Relaxed structures: CdSnAs2

One point defect at a time was put into CdSnAs2: Cd vacancy; Sn vacancy. The perfect cell has 32 atoms. Its lattice was held, and the atoms relaxed.

CdSnAs2 (P-4m2), relaxed in LDA (our DFT code):
{"group": "P-4m2", "cell": {"a": 4.236, "c": 6.045}, "sites": [["As", "2g", 0, 0.5, 0.7564], ["Cd", "1a", 0, 0, 0], ["Sn", "1c", 0.5, 0.5, 0.5]]}

CdSnAs2 (P-4m2), relaxed in BEEF-vdW (VASP):
{"group": "P-4m2", "cell": {"a": 4.375, "c": 6.3}, "sites": [["As", "2g", 0, 0.5, 0.7522], ["Cd", "1a", 0, 0, 0], ["Sn", "1c", 0.5, 0.5, 0.5]]}

CdSnAs2 (P-4m2), relaxed in r2SCAN+D3(BJ) (our DFT code):
{"group": "P-4m2", "cell": {"a": 4.258, "c": 6.156}, "sites": [["As", "2g", 0, 0.5, 0.7517], ["Cd", "1a", 0, 0, 0], ["Sn", "1c", 0.5, 0.5, 0.5]]}

A neutral Cd vacancy in CdSnAs2 (P-4m2), 32-atom cell, spin-polarized, relaxed in r2SCAN (our DFT code):
{"group": "I-42m", "cell": {"a": 12.105, "c": 12.38}, "sites": [["As", "8i", 0.1036, 0.1036, 0.1185], ["As", "8i", 0.1294, 0.1294, 0.6207], ["As", "16j", 0.125, 0.3721, 0.8753], ["Cd", "2b", 0, 0, 0.5], ["Cd", "4c", 0, 0.5, 0], ["Cd", "8i", 0.2376, 0.2376, 0.0066], ["Sn", "16j", 0.0022, 0.246, 0.2495]]}

A neutral Cd vacancy in CdSnAs2 (P-4m2), 32-atom cell, spin-polarized, relaxed in PBEsol (VASP):
{"group": "I-42m", "cell": {"a": 12.093, "c": 12.253}, "sites": [["As", "8i", 0.0994, 0.0994, 0.1138], ["As", "8i", 0.1299, 0.1299, 0.619], ["As", "16j", 0.1259, 0.3721, 0.8764], ["Cd", "2b", 0, 0, 0.5], ["Cd", "4c", 0, 0.5, 0], ["Cd", "8i", 0.2363, 0.2363, 0.0077], ["Sn", "16j", 0.0018, 0.2449, 0.2483]]}

A neutral Cd vacancy in CdSnAs2 (P-4m2), 32-atom cell, spin-polarized, relaxed in LDA (our DFT code):
{"group": "I-42m", "cell": {"a": 11.981, "c": 12.091}, "sites": [["As", "8i", 0.1001, 0.1001, 0.1119], ["As", "8i", 0.1296, 0.1296, 0.6188], ["As", "16j", 0.1261, 0.3725, 0.8772], ["Cd", "2b", 0, 0, 0.5], ["Cd", "4c", 0, 0.5, 0], ["Cd", "8i", 0.2371, 0.2371, 0.0075], ["Sn", "16j", 0.0019, 0.2449, 0.2477]]}

A neutral Cd vacancy in CdSnAs2 (P-4m2), 32-atom cell, spin-polarized, relaxed in BEEF-vdW (VASP):
{"group": "I-42m", "cell": {"a": 12.375, "c": 12.6}, "sites": [["As", "8i", 0.1011, 0.1011, 0.1185], ["As", "8i", 0.1301, 0.1301, 0.6198], ["As", "16j", 0.1251, 0.3718, 0.8752], ["Cd", "2b", 0, 0, 0.5], ["Cd", "4c", 0, 0.5, 0], ["Cd", "8i", 0.2362, 0.2362, 0.007], ["Sn", "16j", 0.0015, 0.2457, 0.2497]]}

A neutral Cd vacancy in CdSnAs2 (P-4m2), 32-atom cell, spin-polarized, relaxed in r2SCAN+D3(BJ) (our DFT code):
{"group": "I-42m", "cell": {"a": 12.043, "c": 12.312}, "sites": [["As", "8i", 0.1024, 0.1024, 0.1173], ["As", "8i", 0.1296, 0.1296, 0.6204], ["As", "16j", 0.1253, 0.3721, 0.8754], ["Cd", "2b", 0, 0, 0.5], ["Cd", "4c", 0, 0.5, 0], ["Cd", "8i", 0.2371, 0.2371, 0.007], ["Sn", "16j", 0.0022, 0.2457, 0.2491]]}

A neutral Sn vacancy in CdSnAs2 (P-4m2), 32-atom cell, relaxed in r2SCAN (our DFT code):
{"group": "I-42m", "cell": {"a": 12.105, "c": 12.38}, "sites": [["As", "8i", 0.1098, 0.1098, 0.5997], ["As", "8i", 0.1237, 0.1237, 0.1298], ["As", "16j", 0.1256, 0.3729, 0.373], ["Cd", "16j", 0.0116, 0.2419, 0.7415], ["Sn", "2a", 0, 0, 0], ["Sn", "4c", 0, 0.5, 0], ["Sn", "8i", 0.2467, 0.2467, 0.507]]}

A neutral Sn vacancy in CdSnAs2 (P-4m2), 32-atom cell, relaxed in PBEsol (VASP):
{"group": "I-42m", "cell": {"a": 12.093, "c": 12.253}, "sites": [["As", "8i", 0.1036, 0.1036, 0.5936], ["As", "8i", 0.1249, 0.1249, 0.1312], ["As", "16j", 0.1256, 0.3723, 0.3705], ["Cd", "16j", 0.0125, 0.2397, 0.7401], ["Sn", "2a", 0, 0, 0], ["Sn", "4c", 0, 0.5, 0], ["Sn", "8i", 0.2446, 0.2446, 0.5063]]}

A neutral Sn vacancy in CdSnAs2 (P-4m2), 32-atom cell, relaxed in LDA (our DFT code):
{"group": "I-42m", "cell": {"a": 11.981, "c": 12.091}, "sites": [["As", "8i", 0.1034, 0.1034, 0.5951], ["As", "8i", 0.125, 0.125, 0.1319], ["As", "16j", 0.1256, 0.3723, 0.3697], ["Cd", "16j", 0.0122, 0.24, 0.7404], ["Sn", "2a", 0, 0, 0], ["Sn", "4c", 0, 0.5, 0], ["Sn", "8i", 0.2443, 0.2443, 0.5065]]}

A neutral Sn vacancy in CdSnAs2 (P-4m2), 32-atom cell, relaxed in BEEF-vdW (VASP):
{"group": "I-42m", "cell": {"a": 12.375, "c": 12.6}, "sites": [["As", "8i", 0.1082, 0.1082, 0.5961], ["As", "8i", 0.124, 0.124, 0.1298], ["As", "16j", 0.1253, 0.3725, 0.3727], ["Cd", "16j", 0.0126, 0.2409, 0.7409], ["Sn", "2a", 0, 0, 0], ["Sn", "4c", 0, 0.5, 0], ["Sn", "8i", 0.2465, 0.2465, 0.5064]]}

A neutral Sn vacancy in CdSnAs2 (P-4m2), 32-atom cell, relaxed in r2SCAN+D3(BJ) (our DFT code):
{"group": "I-42m", "cell": {"a": 12.043, "c": 12.312}, "sites": [["As", "8i", 0.108, 0.108, 0.5977], ["As", "8i", 0.1241, 0.1241, 0.1299], ["As", "16j", 0.1256, 0.3728, 0.3725], ["Cd", "16j", 0.0121, 0.241, 0.7411], ["Sn", "2a", 0, 0, 0], ["Sn", "4c", 0, 0.5, 0], ["Sn", "8i", 0.2461, 0.2461, 0.5068]]}
